Relaxed structures: IrSn2

Films of IrSn2 with (111) faces were cut to different thicknesses. Each has the bulk's composition, and bare surfaces. The in-plane lattice was held at the bulk's, and all atoms relaxed.

IrSn2 (Fm-3m), relaxed in PBE+rVV10L (VASP):
{"group": "Fm-3m", "cell": {"a": 6.4}, "sites": [["Ir", "4a", 0, 0, 0], ["Sn", "8c", 0.25, 0.25, 0.25]]}

The (111) surface of IrSn2 (Fm-3m), 3.7 Å film, relaxed in PBEsol (our DFT code):
3
Lattice="4.4875 0 0 -2.2438 3.8863 0 0 0 14.8322" pbc="T T F"
Sn 0 0 6.576
Ir 2.244 1.295 7.416
Sn 0 2.591 8.256

The (111) surface of IrSn2 (Fm-3m), 7.3 Å film, relaxed in PBEsol (our DFT code):
6
Lattice="4.4875 0 0 -2.2438 3.8863 0 0 0 18.4967" pbc="T T F"
Sn 0 0 6.54
Ir 2.244 1.295 7.468
Sn 0 2.591 8.324
Sn 2.244 1.295 10.173
Ir 0 2.591 11.028
Sn 0 0 11.957

The (111) surface of IrSn2 (Fm-3m), 11.0 Å film, relaxed in PBEsol (our DFT code):
9
Lattice="4.4875 0 0 -2.2438 3.8863 0 0 0 22.1611" pbc="T T F"
Sn 0 0 6.482
Ir 2.244 1.295 7.421
Sn 0 2.591 8.315
Sn 2.244 1.295 10.129
Ir 0 2.591 11.081
Sn 0 0 12.032
Sn 0 2.591 13.846
Ir 0 0 14.74
Sn 2.244 1.295 15.679

The (111) surface of IrSn2 (Fm-3m), 14.7 Å film, relaxed in PBEsol (our DFT code):
12
Lattice="4.4875 0 0 -2.2438 3.8863 0 0 0 25.8256" pbc="T T F"
Sn 0 0 6.532
Ir 2.244 1.295 7.461
Sn 0 2.591 8.319
Sn 2.244 1.295 10.158
Ir 0 2.591 11.076
Sn 0 0 11.985
Sn 0 2.591 13.841
Ir 0 0 14.75
Sn 2.244 1.295 15.668
Sn 0 0 17.506
Ir 2.244 1.295 18.364
Sn 0 2.591 19.294

The (111) surface of IrSn2 (Fm-3m), 14.7 Å film, relaxed in PBE+rVV10L (VASP):
12
Lattice="4.5254 0 0 -2.2627 3.9191 0 0 0 25.8256" pbc="T T F"
Sn 0 0 6.453
Ir 2.263 1.306 7.411
Sn 0 2.613 8.275
Sn 2.263 1.306 10.13
Ir 0 2.613 11.057
Sn 0 0 11.978
Sn 0 2.613 13.848
Ir 0 0 14.769
Sn 2.263 1.306 15.696
Sn 0 0 17.551
Ir 2.263 1.306 18.415
Sn 0 2.613 19.373
